Ca2GaIn (Amm2)

This crystal was modelled from Ca2GaSn (Amm2; itself made from CaSn by substitution) by replacing Sn by In.

Method
The geometry is from PBEsol (VASP, 500 eV cutoff) under symmetry constraints. Values from the machine-learned potential PET-OMAD-S follow a separate relaxation.

Computing times, on virtual CPUs of a shared server
Method | k-points | One run
PBEsol (VASP) | 8×8×8 | 2.6 min on 1 CPU
PET-OMAD-S | n/a | under 1 s on 1 CPU
One run is the wall time to compute the 4-atom cell from scratch, at fixed geometry with those k-points, plus any analysis of its bands, orbitals and charges, which differs between methods.

The cell's proportions changed by 25% as it relaxed. The density of states is a broadened average over interpolated bands, and can be 20% or more from the value at the Fermi level itself. The Fermi velocity is from interpolated bands, which at times puts it 10 to 20% too low.

Structure
The crystal is orthorhombic (Amm2). Its primitive cell in fractional coordinates:
a, b, c = 4.639, 6.229, 6.229 Å; α, β, γ = 36.56°, 90°, 90°
Ca 0 0.1485 0.1485
Ca 0.5 0.8479 0.8479
Ga 0.5 0.574 0.574
In 0 0.4295 0.4295

Stability
At 0 K, PET-OMAD-S finds it unstable, with imaginary vibration in a supercell of 32 atoms (down to 31i cm⁻¹).

Properties
Formation energy (eV/atom): PBEsol gives −0.466, PET-OMAD-S gives −0.470
Volume per atom (Å³): PBEsol gives 26.81, PET-OMAD-S gives 27.11
Bulk modulus (GPa): PET-OMAD-S gives 34
Density of states at E_F (states/eV per atom): PBEsol gives 0.47
Mean Fermi velocity (10⁵ m/s): PBEsol gives 5.7

It has no band gap in PBEsol, and the states at the Fermi level are mainly Ca d, In p and Ga p.